Computed properties of SrRuGe3 (P63/mmc)

The starting structure is a calculated one from the Alexandria database (agm003718638).

How was it computed?
Our DFT code relaxed the cell in r2SCAN, with our DFT code's soft PAW datasets, plane waves to 500 eV, Gaussian smearing of 0.1 eV. That geometry also served for the hybrid HSE06 (our DFT code). A copy was also relaxed with PBEsol (our DFT code).

Computing times, on virtual CPUs of a shared AMD EPYC server
Method | k-points | One run
r2SCAN (our DFT code) | 6×6×5 | 43 s on 1 CPU
r2SCAN (GPAW) | 6×6×5 | not given
PBEsol (our DFT code) | 6×6×5 | 25 s on 1 CPU
r2SCAN+SOC (our DFT code) | 6×6×5 | 42 s on 2 CPUs
HSE06 (our DFT code) | 6×6×5 | 74 s on 6 CPUs
PBEsol+DMFT (w2dynamics) | 6×6×6 | not given
One run is the wall time to compute the 10-atom cell from scratch, at fixed geometry with those k-points, plus any analysis of its bands, orbitals and charges, which differs between methods. DMFT's k-points and times are for primitive cells, which can have fewer atoms, and one run covers its bands and all the iterations of its loop.

HSE06 tends to make a metal's bands too wide and its moments too large, so a GGA is often nearer to measurement. The density of states is a broadened average over interpolated bands, and can be 20% or more from the value at the Fermi level itself.

What does the calculation predict?
Formation energy (eV/atom): r2SCAN gives −0.429, PBEsol gives −0.447
Volume per atom (Å³): r2SCAN gives 19.39, PBEsol gives 18.96
Bulk modulus (GPa): PBEsol gives 102
Density of states within 0.4 eV of E_F (states/eV per atom): r2SCAN gives 0.37, HSE06 gives 0.24, PBEsol gives 0.40
Shear modulus (GPa): PBEsol gives 61
Debye temperature from elasticity (K): PBEsol gives 364

It has no band gap in r2SCAN, and the states at the Fermi level are mainly Ge p and Ru d. It has none in HSE06 either. Dynamical mean-field theory (PBEsol+DMFT in w2dynamics; U = 4.7 eV and J = 0.62 eV on Ru d) describes the paramagnet at 600 K. Such results depend on U and J. The paramagnet is a Fermi liquid. It has a mass enhancement of 1.1 and no large unscreened d moment.

What is known of its stability?
At 0 K, PBEsol finds no imaginary vibration at the zone centre, though the machine-learned potential PET-OMat-S finds a vibration that is very soft or unstable.

Where are the atoms?
data_SrRuGe3
_symmetry_space_group_name_H-M 'P63/mmc'
_symmetry_Int_Tables_number 194
_cell_length_a 6.159
_cell_length_b 6.159
_cell_length_c 5.904
_cell_angle_alpha 90
_cell_angle_beta 90
_cell_angle_gamma 120
loop_
_atom_site_label
_atom_site_fract_x
_atom_site_fract_y
_atom_site_fract_z
Ge1 0.3852 0.1926 0.25
Sr1 0.3333 0.6667 0.25
Ru1 0 0 0